Tetragonal Sr6CN2Se from first principles

The starting structure is that of Sr3NSb (Pm-3m), with Sb replaced by equal parts of C and Se in one ordered arrangement.

Method
The geometry is from PBEsol (VASP, 520 eV cutoff) under symmetry constraints. Single-point runs followed with the hybrid PBEsol0 (VASP). Values from the machine-learned potential SevenNet-0 follow a separate relaxation.

Computing times, on virtual CPUs of a shared server
Method | k-points | One run
PBEsol (VASP) | 5×5×3 | 6.6 min on 1 CPU
LAK (VASP) | 5×5×3 | 17 min on 1 CPU
PBEsol0 (VASP) | 3×3×2 | 11 min on 4 CPUs
SevenNet-0 | n/a | under 1 s on 1 CPU
One run is the wall time to compute the 10-atom cell from scratch, at fixed geometry with those k-points, plus any analysis of its bands, orbitals and charges, which differs between methods.

A machine-learned potential finds that this structure, once disturbed, distorts and gains at least 149 meV per atom. The formation energy's elemental references include diamond-cubic C.

Structure
The crystal is tetragonal (P4/mmm). Its primitive cell in JSON:
{"lattice_angstrom": [[4.9709, 0.0, 0.0], [0.0, 4.9709, 0.0], [0.0, 0.0, 10.0472]], "species": ["C", "N", "N", "Se", "Sr", "Sr", "Sr", "Sr", "Sr", "Sr"], "fractional": [[0.0, 0.0, 0.0], [0.5, 0.5, 0.2528], [0.5, 0.5, 0.7472], [0.0, 0.0, 0.5], [0.5, 0.5, 0.0], [0.5, 0.0, 0.2219], [0.0, 0.5, 0.2219], [0.5, 0.5, 0.5], [0.5, 0.0, 0.7781], [0.0, 0.5, 0.7781]]}

Stability
At 0 K, SevenNet-0 finds it unstable, with imaginary vibration at the zone centre (down to 149i cm⁻¹).

Properties
Band gap (eV): PBEsol gives 0.00, PBEsol0 gives 1.12
Formation energy (eV/atom): PBEsol gives −0.402, SevenNet-0 gives −0.351
Volume per atom (Å³): PBEsol gives 24.83, SevenNet-0 gives 26.01
Bulk modulus (GPa): SevenNet-0 gives 43

It has no band gap in PBEsol.